Relaxed structures: RbAlBiH

Superlattices of RbAlBiH and RbAlAsH were built with (11-20) interfaces. Each has n planes of Bi and then n of As, and n was varied. Indices refer to the conventional cell of the ordered crystal (R3m). Each stands free: its atoms and lattice relaxed, so the two kinds of layer share one in-plane lattice. The two pure crystals are given unstrained, in the same structure.

RbAlBiH (R3m), relaxed in HSE06 (VASP):
{"group": "R3m", "cell": {"a": 4.49, "c": 20.042}, "sites": [["Al", "3a", 0, 0, 0.4769], ["Bi", "3a", 0, 0, 0.1925], ["H", "3a", 0, 0, 0.394], ["Rb", "3a", 0, 0, 0.9983]]}

RbAlBiH (R3m), relaxed in WC (GPAW):
{"group": "R3m", "cell": {"a": 4.47, "c": 19.658}, "sites": [["Al", "3a", 0, 0, 0.5231], ["Bi", "3a", 0, 0, 0.8058], ["H", "3a", 0, 0, 0.6082], ["Rb", "3a", 0, 0, 0.0012]]}

Rb2Al2BiAsH2 (Pm), 1 + 1 superlattice, relaxed in PBEsol (VASP):
{"group": "Pm", "cell": {"a": 6.889, "b": 4.271, "c": 7.424, "beta": 110.55}, "sites": [["Al", "1a", 0.4377, 0, 0.4594], ["Al", "1b", 0.4424, 0.5, 0.0003], ["As", "1a", 0.5706, 0, 0.189], ["Bi", "1b", 0.5842, 0.5, 0.6951], ["H", "1a", 0.1785, 0, 0.3802], ["H", "1b", 0.1839, 0.5, 0.9121], ["Rb", "1a", 0.9887, 0, 0], ["Rb", "1b", 0.9842, 0.5, 0.4873]]}

Rb2Al2BiAsH2 (Pm), 1 + 1 superlattice, relaxed in r2SCAN (VASP):
{"group": "Pm", "cell": {"a": 6.981, "b": 4.284, "c": 7.449, "beta": 110.3}, "sites": [["Al", "1a", 0.4376, 0, 0.4591], ["Al", "1b", 0.4429, 0.5, 0.0007], ["As", "1a", 0.5661, 0, 0.1878], ["Bi", "1b", 0.5799, 0.5, 0.6933], ["H", "1a", 0.1845, 0, 0.381], ["H", "1b", 0.1907, 0.5, 0.916], ["Rb", "1a", 0.9862, 0, 0.9992], ["Rb", "1b", 0.9823, 0.5, 0.4864]]}

Rb2Al2BiAsH2 (Pm), 1 + 1 superlattice, relaxed in WC (GPAW):
{"group": "Pm", "cell": {"a": 6.888, "b": 4.272, "c": 7.423, "beta": 110.54}, "sites": [["Al", "1a", 0.4375, 0, 0.4593], ["Al", "1b", 0.4424, 0.5, 0.0005], ["As", "1a", 0.5708, 0, 0.1891], ["Bi", "1b", 0.5837, 0.5, 0.695], ["H", "1a", 0.1786, 0, 0.38], ["H", "1b", 0.1842, 0.5, 0.9127], ["Rb", "1a", 0.9888, 0, 0.9999], ["Rb", "1b", 0.9841, 0.5, 0.4871]]}

Rb2Al2BiAsH2 (Pc), 2 + 2 superlattice, relaxed in PBEsol (VASP):
{"group": "Pc", "cell": {"a": 6.903, "b": 8.573, "c": 7.368, "beta": 110.76}, "sites": [["Al", "2a", 0.4358, 0.1459, 0.4938], ["Al", "2a", 0.4439, 0.392, 0.9673], ["As", "2a", 0.573, 0.3824, 0.6912], ["Bi", "2a", 0.5838, 0.1279, 0.1929], ["H", "2a", 0.1768, 0.143, 0.4057], ["H", "2a", 0.1851, 0.3903, 0.8843], ["Rb", "2a", 0.9743, 0.3861, 0.4995], ["Rb", "2a", 0.9976, 0.1331, 0.9886]]}

Rb2Al2BiAsH2 (Pc), 2 + 2 superlattice, relaxed in r2SCAN (VASP):
{"group": "Pc", "cell": {"a": 6.996, "b": 8.599, "c": 7.395, "beta": 110.52}, "sites": [["Al", "2a", 0.4363, 0.146, 0.4944], ["Al", "2a", 0.4438, 0.3922, 0.9667], ["As", "2a", 0.5682, 0.3826, 0.6894], ["Bi", "2a", 0.5796, 0.1283, 0.1918], ["H", "2a", 0.1835, 0.1435, 0.4091], ["H", "2a", 0.1912, 0.391, 0.8853], ["Rb", "2a", 0.9724, 0.3865, 0.499], ["Rb", "2a", 0.9952, 0.1333, 0.9876]]}

Rb2Al2BiAsH2 (Pm), 3 + 3 superlattice, relaxed in HSE06 (VASP):
{"group": "Pm", "cell": {"a": 7.015, "b": 12.905, "c": 7.388, "beta": 110.55}, "sites": [["Al", "1a", 0.43, 0, 0.4851], ["Al", "1b", 0.4466, 0.5, 0.9742], ["Al", "2c", 0.4375, 0.1849, 0.9946], ["Al", "2c", 0.4431, 0.3505, 0.4685], ["As", "1b", 0.5694, 0.5, 0.6896], ["As", "2c", 0.5661, 0.3445, 0.1887], ["Bi", "1a", 0.5818, 0, 0.1924], ["Bi", "2c", 0.5796, 0.1762, 0.6929], ["H", "1a", 0.1778, 0, 0.4015], ["H", "1b", 0.194, 0.5, 0.8873], ["H", "2c", 0.1853, 0.1828, 0.9103], ["H", "2c", 0.1903, 0.3505, 0.3865], ["Rb", "1a", 0.0016, 0, 0.9873], ["Rb", "1b", 0.9668, 0.5, 0.4963], ["Rb", "2c", 0.9772, 0.345, 0.9985], ["Rb", "2c", 0.9922, 0.178, 0.4883]]}

Rb2Al2BiAsH2 (Pm), 3 + 3 superlattice, relaxed in PBEsol (VASP):
{"group": "Pm", "cell": {"a": 6.9, "b": 12.881, "c": 7.356, "beta": 110.85}, "sites": [["Al", "1a", 0.4293, 0, 0.4844], ["Al", "1b", 0.4472, 0.5, 0.9746], ["Al", "2c", 0.4371, 0.1848, 0.9945], ["Al", "2c", 0.4437, 0.3504, 0.4692], ["As", "1b", 0.5742, 0.5, 0.692], ["As", "2c", 0.5707, 0.3444, 0.1905], ["Bi", "1a", 0.5869, 0, 0.1932], ["Bi", "2c", 0.5845, 0.1759, 0.6945], ["H", "1a", 0.1703, 0, 0.3981], ["H", "1b", 0.1881, 0.5, 0.8863], ["H", "2c", 0.1781, 0.1824, 0.9073], ["H", "2c", 0.1845, 0.3502, 0.3857], ["Rb", "1a", 0.0032, 0, 0.987], ["Rb", "1b", 0.9692, 0.5, 0.4972], ["Rb", "2c", 0.9789, 0.3454, 0.9991], ["Rb", "2c", 0.9934, 0.1785, 0.4879]]}

Rb2Al2BiAsH2 (Pm), 3 + 3 superlattice, relaxed in r2SCAN (VASP):
{"group": "Pm", "cell": {"a": 6.993, "b": 12.92, "c": 7.382, "beta": 110.61}, "sites": [["Al", "1a", 0.4296, 0, 0.4851], ["Al", "1b", 0.447, 0.5, 0.9743], ["Al", "2c", 0.4375, 0.1851, 0.9948], ["Al", "2c", 0.4438, 0.3506, 0.4688], ["As", "1b", 0.5693, 0.5, 0.6897], ["As", "2c", 0.5662, 0.3447, 0.1887], ["Bi", "1a", 0.5825, 0, 0.1927], ["Bi", "2c", 0.5804, 0.1762, 0.6933], ["H", "1a", 0.1768, 0, 0.4016], ["H", "1b", 0.1939, 0.5, 0.8874], ["H", "2c", 0.1847, 0.1829, 0.9105], ["H", "2c", 0.1905, 0.3506, 0.3866], ["Rb", "1a", 0.0008, 0, 0.986], ["Rb", "1b", 0.9679, 0.5, 0.4967], ["Rb", "2c", 0.9769, 0.3457, 0.9985], ["Rb", "2c", 0.9914, 0.1787, 0.487]]}

RbAlAsH (R3m), relaxed in PBEsol (VASP):
{"group": "R3m", "cell": {"a": 4.08, "c": 19.007}, "sites": [["Al", "3a", 0, 0, 0.5171], ["As", "3a", 0, 0, 0.8084], ["H", "3a", 0, 0, 0.6048], ["Rb", "3a", 0, 0, 0.008]]}

RbAlAsH (R3m), relaxed in r2SCAN (VASP):
{"group": "R3m", "cell": {"a": 4.086, "c": 19.288}, "sites": [["Al", "3a", 0, 0, 0.483], ["As", "3a", 0, 0, 0.19], ["H", "3a", 0, 0, 0.3972], ["Rb", "3a", 0, 0, 0.9915]]}

RbAlAsH (R3m), relaxed in WC (GPAW):
{"group": "R3m", "cell": {"a": 4.08, "c": 18.998}, "sites": [["Al", "3a", 0, 0, 0.4829], ["As", "3a", 0, 0, 0.1916], ["H", "3a", 0, 0, 0.3951], ["Rb", "3a", 0, 0, 0.9921]]}
